Orthorhombic Ca4RuIrRh2N4 from first principles

Ca4RuIrRh2N4 was built from Sr2IrRhN2 (Pmmm) by replacing Sr by Ca, then replacing 50% of the Ir by Ru in an ordered pattern.

Method
r2SCAN: meta-GGA DFT (our DFT code), gave the structure
HSE06: hybrid DFT (our DFT code), relaxed for itself
PBEsol: plane-wave DFT (our DFT code), relaxed for itself

Computing times, on virtual CPUs of a shared AMD EPYC server
Method | k-points | One run
r2SCAN (our DFT code) | 7×7×7 | 2.1 min on 1 CPU
PBEsol (our DFT code) | 7×7×7 | 91 s on 1 CPU
r2SCAN+SOC (our DFT code) | 7×7×7 | 78 s on 4 CPUs
HSE03+SOC (our DFT code) | 7×7×7 | 11 min on 16 CPUs
HSE06 (our DFT code) | 7×7×7 | 2 min on 12 CPUs
RPA@r2SCAN (VASP) | n/a | not given
One run is the wall time to compute the 12-atom cell from scratch, at fixed geometry with those k-points, plus any analysis of its bands, orbitals and charges, which differs between methods. The RPA's time for a cell covers about twenty starts of its program, on the primitive cell and several k-meshes, which count as one run.

HSE06 tends to make a metal's bands too wide and its moments too large, so a GGA is often nearer to measurement. The density of states is a broadened average over interpolated bands, and can be 20% or more from the value at the Fermi level itself.

Structure
{"space_group": "Fmmm (No. 69)", "abc_angstrom": [7.515, 7.526, 13.425], "angles": [90, 90, 90], "sites": [["N", "8c", 0, 0.25, 0.25], ["N", "8g", 0.2476, 0, 0], ["Ca", "16j", 0.25, 0.25, 0.1247], ["Rh", "8i", 0, 0, 0.245], ["Ru", "4a", 0, 0, 0], ["Ir", "4b", 0, 0, 0.5]]}

Properties
Property | Method and value
Formation energy (eV/atom) | r2SCAN gives −0.680, HSE06 gives −0.562, PBEsol gives −0.628
Volume per atom (Å³) | r2SCAN gives 15.82, HSE06 gives 15.81, PBEsol gives 15.41
Bulk modulus (GPa) | PBEsol gives 120
Density of states within 0.4 eV of E_F (states/eV per atom) | r2SCAN gives 0.43, HSE06 gives 0.33, PBEsol gives 0.44
Shear modulus (GPa) | PBEsol gives 61
Debye temperature from elasticity (K) | PBEsol gives 412

It has no band gap in r2SCAN. It has none in HSE03+SOC or HSE06 either.

Stability
At 0 K, r2SCAN finds no imaginary vibration at the zone centre, though the machine-learned potential PET-MAD-S 1.6 finds a vibration that is very soft or unstable. The RPA's numerical error is about 5 meV per atom in a crystal with a clear gap and 15 in one without, or at times three times that, so it doesn't resolve smaller differences. In RPA@r2SCAN (VASP), at the r2SCAN geometry, this crystal's formation energy from the elements is −0.517 eV/atom, and its energy of mixing from Ca2IrRhN2 and Ca2RuRhN2 in the Pmmm structure is −8.3 meV/atom.